Relaxed structures: HfTi3VN5

Biaxial strain was applied to HfTi3VN5 in the (100) plane. Positive strain is tensile. Indices refer to the conventional cell of the ordered crystal (Cm). The atoms and the rest of the lattice relaxed, so that the only stress is the imposed one.

HfTi3VN5 (Cm), relaxed in PBE (VASP):
{"group": "Cm", "cell": {"a": 10.042, "b": 3.046, "c": 7.455, "beta": 119.45}, "sites": [["Hf", "2a", 0.1964, 0, 0.7959], ["N", "2a", 0.0956, 0.5, 0.9011], ["N", "2a", 0.1987, 0, 0.297], ["N", "2a", 0.3052, 0.5, 0.6991], ["N", "2a", 0.4016, 0, 0.106], ["N", "2a", 0.4981, 0.5, 0.4946], ["Ti", "2a", 0.0069, 0, 0.01], ["Ti", "2a", 0.1064, 0.5, 0.3956], ["Ti", "2a", 0.3054, 0.5, 0.2161], ["V", "2a", 0.3857, 0, 0.5844]]}

HfTi3VN5 (Cm), -1% biaxial strain in the (100) plane, relaxed in r2SCAN (VASP):
{"group": "Cm", "cell": {"a": 10.054, "b": 3.006, "c": 7.36, "beta": 119.17}, "sites": [["Hf", "2a", 0.3036, 0.5, 0.2033], ["N", "2a", 0.0007, 0, 0.5041], ["N", "2a", 0.0987, 0.5, 0.8945], ["N", "2a", 0.195, 0, 0.3004], ["N", "2a", 0.3028, 0.5, 0.7049], ["N", "2a", 0.4039, 0, 0.0983], ["Ti", "2a", 0.1938, 0, 0.7817], ["Ti", "2a", 0.3939, 0, 0.6035], ["Ti", "2a", 0.4944, 0.5, 0.9927], ["V", "2a", 0.1131, 0.5, 0.4166]]}

HfTi3VN5 (Cm), -1% biaxial strain in the (100) plane, relaxed in PBE (VASP):
{"group": "Cm", "cell": {"a": 10.084, "b": 3.015, "c": 7.38, "beta": 119.15}, "sites": [["Hf", "2a", 0.1971, 0, 0.7967], ["N", "2a", 0.0952, 0.5, 0.9012], ["N", "2a", 0.1982, 0, 0.2969], ["N", "2a", 0.3058, 0.5, 0.6985], ["N", "2a", 0.4015, 0, 0.106], ["N", "2a", 0.4985, 0.5, 0.4955], ["Ti", "2a", 0.006, 0, 0.0088], ["Ti", "2a", 0.1049, 0.5, 0.3955], ["Ti", "2a", 0.3057, 0.5, 0.2169], ["V", "2a", 0.3871, 0, 0.5841]]}

HfTi3VN5 (Cm), +1% biaxial strain in the (100) plane, relaxed in r2SCAN (VASP):
{"group": "Cm", "cell": {"a": 9.979, "b": 3.067, "c": 7.509, "beta": 119.81}, "sites": [["Hf", "2a", 0.3052, 0.5, 0.2051], ["N", "2a", 0.0017, 0, 0.5059], ["N", "2a", 0.0985, 0.5, 0.8946], ["N", "2a", 0.1961, 0, 0.2987], ["N", "2a", 0.3014, 0.5, 0.705], ["N", "2a", 0.4032, 0, 0.0983], ["Ti", "2a", 0.1941, 0, 0.7835], ["Ti", "2a", 0.3905, 0, 0.6031], ["Ti", "2a", 0.4931, 0.5, 0.9905], ["V", "2a", 0.116, 0.5, 0.4152]]}

HfTi3VN5 (Cm), +1% biaxial strain in the (100) plane, relaxed in PBE (VASP):
{"group": "Cm", "cell": {"a": 10.007, "b": 3.076, "c": 7.529, "beta": 119.77}, "sites": [["Hf", "2a", 0.1957, 0, 0.7952], ["N", "2a", 0.0959, 0.5, 0.9011], ["N", "2a", 0.1993, 0, 0.2971], ["N", "2a", 0.3046, 0.5, 0.6997], ["N", "2a", 0.4017, 0, 0.106], ["N", "2a", 0.4978, 0.5, 0.4939], ["Ti", "2a", 0.0075, 0, 0.0108], ["Ti", "2a", 0.1078, 0.5, 0.3956], ["Ti", "2a", 0.3051, 0.5, 0.2155], ["V", "2a", 0.3846, 0, 0.585]]}

HfTi3VN5 (Cm), +2% biaxial strain in the (100) plane, relaxed in r2SCAN (VASP):
{"group": "Cm", "cell": {"a": 9.952, "b": 3.098, "c": 7.583, "beta": 120.17}, "sites": [["Hf", "2a", 0.306, 0.5, 0.2059], ["N", "2a", 0.0021, 0, 0.5066], ["N", "2a", 0.0983, 0.5, 0.8947], ["N", "2a", 0.1968, 0, 0.2979], ["N", "2a", 0.3008, 0.5, 0.7051], ["N", "2a", 0.4029, 0, 0.0982], ["Ti", "2a", 0.1939, 0, 0.7843], ["Ti", "2a", 0.3891, 0, 0.6029], ["Ti", "2a", 0.4928, 0.5, 0.9898], ["V", "2a", 0.1173, 0.5, 0.4145]]}

HfTi3VN5 (Cm), +2% biaxial strain in the (100) plane, relaxed in PBE (VASP):
{"group": "Cm", "cell": {"a": 9.98, "b": 3.106, "c": 7.604, "beta": 120.12}, "sites": [["Hf", "2a", 0.305, 0.5, 0.2054], ["N", "2a", 0.0026, 0, 0.5068], ["N", "2a", 0.0981, 0.5, 0.894], ["N", "2a", 0.1961, 0, 0.2998], ["N", "2a", 0.3001, 0.5, 0.7028], ["N", "2a", 0.4037, 0, 0.0989], ["Ti", "2a", 0.1948, 0, 0.7851], ["Ti", "2a", 0.3909, 0, 0.6043], ["Ti", "2a", 0.4921, 0.5, 0.9886], ["V", "2a", 0.1166, 0.5, 0.4142]]}

HfTi3VN5 (Cm), +2% biaxial strain in the (100) plane, other dimensions held, relaxed in r2SCAN (VASP):
{"group": "Cm", "cell": {"a": 10.062, "b": 3.098, "c": 7.583, "beta": 119.97}, "sites": [["Hf", "2a", 0.3059, 0.5, 0.2057], ["N", "2a", 0.0018, 0, 0.5058], ["N", "2a", 0.0983, 0.5, 0.8949], ["N", "2a", 0.197, 0, 0.2983], ["N", "2a", 0.3013, 0.5, 0.7055], ["N", "2a", 0.4027, 0, 0.0984], ["Ti", "2a", 0.1932, 0, 0.7824], ["Ti", "2a", 0.3895, 0, 0.6035], ["Ti", "2a", 0.4924, 0.5, 0.9898], ["V", "2a", 0.1179, 0.5, 0.4157]]}

HfTi3VN5 (Cm), +2% biaxial strain in the (100) plane, other dimensions held, relaxed in PBE (VASP):
{"group": "Cm", "cell": {"a": 10.091, "b": 3.106, "c": 7.604, "beta": 119.94}, "sites": [["Hf", "2a", 0.3049, 0.5, 0.2053], ["N", "2a", 0.0023, 0, 0.506], ["N", "2a", 0.0982, 0.5, 0.8943], ["N", "2a", 0.1963, 0, 0.3001], ["N", "2a", 0.3005, 0.5, 0.7032], ["N", "2a", 0.4035, 0, 0.099], ["Ti", "2a", 0.194, 0, 0.7833], ["Ti", "2a", 0.3913, 0, 0.605], ["Ti", "2a", 0.4916, 0.5, 0.9884], ["V", "2a", 0.1174, 0.5, 0.4154]]}
